Computed properties of Ni6SiS2 (I4mm)

Ni6SiS2 was derived from Ni6SiSe2 (I4mm) by replacing Se by S.

Structure relaxed by PBEsol in the program VASP. Relaxed separately: the machine-learned potential PET-OMat-S.

Computing times, on virtual CPUs of a shared server
Method | k-points | One run
PBEsol (VASP) | 9×9×9 | 1.8 min on 2 CPUs
r2SCAN+rVV10 (VASP) | 9×9×9 | 2.8 min on 8 CPUs
PET-OMat-S | n/a | under 1 s on 1 CPU
One run is the wall time to compute the 9-atom cell from scratch, at fixed geometry with those k-points, plus any analysis of its bands, orbitals and charges, which differs between methods.

The density of states is a broadened average over interpolated bands, and can be 20% or more from the value at the Fermi level itself. The properties listed below are for a state with no moment on Ni. The formation energy's elemental references include the S8 molecule.

Formation energy (eV/atom): PBEsol gives −0.465, PET-OMat-S gives −0.372
Volume per atom (Å³): PBEsol gives 11.77, PET-OMat-S gives 12.17
Bulk modulus (GPa): PET-OMat-S gives 149
Density of states at E_F (states/eV per atom): PBEsol gives 0.56

It has no band gap in PBEsol, and the states at the Fermi level are mainly Ni d.

At 0 K, PET-OMat-S finds a vibration that is very soft or unstable.

The crystal is tetragonal (I4mm). Its primitive cell in POSCAR format:
Ni6SiS2
1.0
0 -3.4688 0
-3.4688 0 0
1.7344 -1.7344 -8.8059
Si Ni S
1 6 2
Direct
0.0005 0.9995 0.999
0.5024 0.4976 0.9953
0.6006 0.8994 0.7988
0.1006 0.3994 0.7988
0.4034 0.0966 0.1931
0.9034 0.5966 0.1931
0.7947 0.2053 0.4107
0.6755 0.3245 0.6491
0.3205 0.6795 0.359